Relaxed structures: GeS2O6

In GeS2O6, a fraction x of the Ge atoms was replaced by Si. Every composition used one cell of 18 atoms with 2 of these sites, and the atoms and the lattice relaxed.

SiGeS4O12 (P-1), relaxed in PBE (VASP):
{"group": "P-1", "cell": {"a": 4.877, "b": 6.793, "c": 7.167, "alpha": 90.31, "beta": 90.38, "gamma": 91.08}, "sites": [["Ge", "1h", 0.5, 0.5, 0.5], ["O", "2i", 0.0347, 0.0989, 0.2319], ["O", "2i", 0.1875, 0.33, 0.4681], ["O", "2i", 0.2251, 0.1942, 0.9142], ["O", "2i", 0.2839, 0.8394, 0.0377], ["O", "2i", 0.2925, 0.7115, 0.6036], ["O", "2i", 0.4563, 0.6053, 0.2542], ["S", "2i", 0.0121, 0.6839, 0.7046], ["S", "2i", 0.4964, 0.1747, 0.8018], ["Si", "1a", 0, 0, 0]]}

SiS2O6 (P21/c), relaxed in r2SCAN (VASP):
{"group": "P2_1/c", "cell": {"a": 4.774, "b": 6.583, "c": 8.41, "beta": 124.07}, "sites": [["O", "4e", 0.1981, 0.6015, 0.7344], ["O", "4e", 0.2572, 0.6611, 0.4635], ["O", "4e", 0.3066, 0.1994, 0.0923], ["S", "4e", 0.3065, 0.676, 0.2966], ["Si", "2a", 0, 0, 0]]}

SiS2O6 (P21/c), relaxed in PBE (VASP):
{"group": "P2_1/c", "cell": {"a": 4.82, "b": 6.705, "c": 8.516, "beta": 124.09}, "sites": [["O", "4e", 0.1973, 0.6039, 0.7334], ["O", "4e", 0.2527, 0.6612, 0.4612], ["O", "4e", 0.3102, 0.1966, 0.0944], ["S", "4e", 0.3022, 0.6745, 0.2944], ["Si", "2a", 0, 0, 0]]}
